Relaxed structures: TiBi4

In TiBi4, one Ti atom in 6 was replaced by Sc or Hf. All runs used one cell of 30 atoms, in which the atoms and the lattice relaxed.

TiBi4 (C2/c), relaxed in PBEsol:
{"group": "C2/c", "cell": {"a": 9.217, "b": 13.407, "c": 5.779, "beta": 128.77}, "sites": [["Bi", "8f", 0.1519, 0.1702, 0.6512], ["Bi", "8f", 0.1702, 0.4197, 0.6698], ["Ti", "4e", 0, 0.0001, 0.75]]}

TiBi4 (C2/c), relaxed in HSE06:
{"group": "C2/c", "cell": {"a": 9.292, "b": 13.562, "c": 5.764, "beta": 128.31}, "sites": [["Bi", "8f", 0.1506, 0.1689, 0.6498], ["Bi", "8f", 0.1714, 0.4206, 0.6706], ["Ti", "4e", 0, 0.0001, 0.25]]}

Sc substituting for Ti in TiBi4 (C2/c), 1 in 6, relaxed in PBEsol:
{"group": "C2", "cell": {"a": 9.254, "b": 13.369, "c": 13.728, "beta": 97.54}, "sites": [["Bi", "4c", 0.019, 0.0797, 0.6409], ["Bi", "4c", 0.0198, 0.9202, 0.1336], ["Bi", "4c", 0.0229, 0.8303, 0.6414], ["Bi", "4c", 0.0328, 0.1697, 0.1387], ["Bi", "4c", 0.1322, 0.3352, 0.698], ["Bi", "4c", 0.1413, 0.6723, 0.1921], ["Bi", "4c", 0.1418, 0.5812, 0.6998], ["Bi", "4c", 0.155, 0.4219, 0.1988], ["Bi", "4c", 0.1819, 0.5795, 0.9667], ["Bi", "4c", 0.1912, 0.6621, 0.4754], ["Bi", "4c", 0.1957, 0.3302, 0.9749], ["Bi", "4c", 0.1977, 0.4176, 0.4691], ["Sc", "2b", 0, 0.2496, 0.5], ["Ti", "2a", 0, 0.7502, 0], ["Ti", "4c", 0.1641, 0.75, 0.8339], ["Ti", "4c", 0.1725, 0.2504, 0.3297]]}

Sc substituting for Ti in TiBi4 (C2/c), 1 in 6, relaxed in HSE06:
{"group": "C2", "cell": {"a": 9.343, "b": 13.463, "c": 13.791, "beta": 96.59}, "sites": [["Bi", "4c", 0.0179, 0.0804, 0.6408], ["Bi", "4c", 0.0205, 0.9182, 0.1341], ["Bi", "4c", 0.0241, 0.8298, 0.6413], ["Bi", "4c", 0.0336, 0.1698, 0.1396], ["Bi", "4c", 0.1314, 0.3345, 0.6973], ["Bi", "4c", 0.1411, 0.5824, 0.6988], ["Bi", "4c", 0.1411, 0.6743, 0.1914], ["Bi", "4c", 0.1563, 0.4213, 0.1993], ["Bi", "4c", 0.1805, 0.5804, 0.9659], ["Bi", "4c", 0.1921, 0.663, 0.4747], ["Bi", "4c", 0.1954, 0.3286, 0.9765], ["Bi", "4c", 0.1955, 0.4172, 0.4683], ["Sc", "2b", 0, 0.2496, 0.5], ["Ti", "2a", 0, 0.7497, 0], ["Ti", "4c", 0.1642, 0.7501, 0.834], ["Ti", "4c", 0.1741, 0.2502, 0.3279]]}

Sc substituting for Ti in TiBi4 (C2/c), 1 in 6, relaxed in HISS:
{"group": "C2", "cell": {"a": 9.318, "b": 13.493, "c": 13.69, "beta": 95.98}, "sites": [["Bi", "4c", 0.017, 0.0794, 0.6398], ["Bi", "4c", 0.0204, 0.9182, 0.1343], ["Bi", "4c", 0.0247, 0.8286, 0.6409], ["Bi", "4c", 0.0334, 0.17, 0.1394], ["Bi", "4c", 0.1308, 0.3341, 0.6974], ["Bi", "4c", 0.141, 0.6758, 0.1914], ["Bi", "4c", 0.1414, 0.5822, 0.6991], ["Bi", "4c", 0.1595, 0.4221, 0.2011], ["Bi", "4c", 0.1793, 0.5805, 0.9657], ["Bi", "4c", 0.193, 0.6632, 0.4742], ["Bi", "4c", 0.1939, 0.4179, 0.4684], ["Bi", "4c", 0.195, 0.3284, 0.9766], ["Sc", "2b", 0, 0.2496, 0.5], ["Ti", "2a", 0, 0.7502, 0], ["Ti", "4c", 0.1649, 0.7501, 0.8343], ["Ti", "4c", 0.1745, 0.2495, 0.3269]]}

Hf substituting for Ti in TiBi4 (C2/c), 1 in 6, relaxed in PBEsol:
{"group": "C2", "cell": {"a": 9.253, "b": 13.43, "c": 13.656, "beta": 97.07}, "sites": [["Bi", "4c", 0.0177, 0.9203, 0.1323], ["Bi", "4c", 0.0179, 0.078, 0.6398], ["Bi", "4c", 0.0264, 0.8286, 0.6411], ["Bi", "4c", 0.0308, 0.171, 0.1395], ["Bi", "4c", 0.1344, 0.3332, 0.6985], ["Bi", "4c", 0.1377, 0.6709, 0.1927], ["Bi", "4c", 0.1488, 0.5799, 0.7001], ["Bi", "4c", 0.1544, 0.4217, 0.2006], ["Bi", "4c", 0.1836, 0.5798, 0.9677], ["Bi", "4c", 0.192, 0.6655, 0.4742], ["Bi", "4c", 0.1965, 0.4204, 0.4689], ["Bi", "4c", 0.1967, 0.3305, 0.9748], ["Hf", "2b", 0, 0.2502, 0.5], ["Ti", "2a", 0, 0.7496, 0], ["Ti", "4c", 0.1655, 0.7498, 0.8336], ["Ti", "4c", 0.1697, 0.2504, 0.3314]]}

Hf substituting for Ti in TiBi4 (C2/c), 1 in 6, relaxed in HSE06:
{"group": "C2", "cell": {"a": 9.332, "b": 13.554, "c": 13.726, "beta": 96.28}, "sites": [["Bi", "4c", 0.0179, 0.0804, 0.6406], ["Bi", "4c", 0.0192, 0.9177, 0.1327], ["Bi", "4c", 0.0264, 0.828, 0.6418], ["Bi", "4c", 0.0317, 0.1713, 0.1401], ["Bi", "4c", 0.1326, 0.3326, 0.6983], ["Bi", "4c", 0.1373, 0.6719, 0.1919], ["Bi", "4c", 0.1492, 0.5809, 0.7004], ["Bi", "4c", 0.1558, 0.4208, 0.2012], ["Bi", "4c", 0.1829, 0.5811, 0.9671], ["Bi", "4c", 0.1929, 0.6664, 0.4752], ["Bi", "4c", 0.1967, 0.4194, 0.468], ["Bi", "4c", 0.1967, 0.3295, 0.9762], ["Hf", "2b", 0, 0.251, 0.5], ["Ti", "2a", 0, 0.7491, 0], ["Ti", "4c", 0.1655, 0.7497, 0.8337], ["Ti", "4c", 0.1715, 0.2505, 0.3301]]}

Hf substituting for Ti in TiBi4 (C2/c), 1 in 6, relaxed in HISS:
{"group": "C2", "cell": {"a": 9.306, "b": 13.589, "c": 13.628, "beta": 95.82}, "sites": [["Bi", "4c", 0.0163, 0.0806, 0.6402], ["Bi", "4c", 0.0181, 0.9176, 0.1322], ["Bi", "4c", 0.0259, 0.827, 0.6418], ["Bi", "4c", 0.0321, 0.1719, 0.1396], ["Bi", "4c", 0.1317, 0.3326, 0.6986], ["Bi", "4c", 0.1377, 0.6727, 0.1922], ["Bi", "4c", 0.1497, 0.5807, 0.7006], ["Bi", "4c", 0.1584, 0.4213, 0.2024], ["Bi", "4c", 0.1814, 0.5808, 0.9666], ["Bi", "4c", 0.1937, 0.6665, 0.4747], ["Bi", "4c", 0.1966, 0.3289, 0.9761], ["Bi", "4c", 0.1971, 0.4194, 0.4678], ["Hf", "2b", 0, 0.2516, 0.5], ["Ti", "2a", 0, 0.7489, 0], ["Ti", "4c", 0.1654, 0.7495, 0.8339], ["Ti", "4c", 0.1723, 0.2504, 0.3292]]}
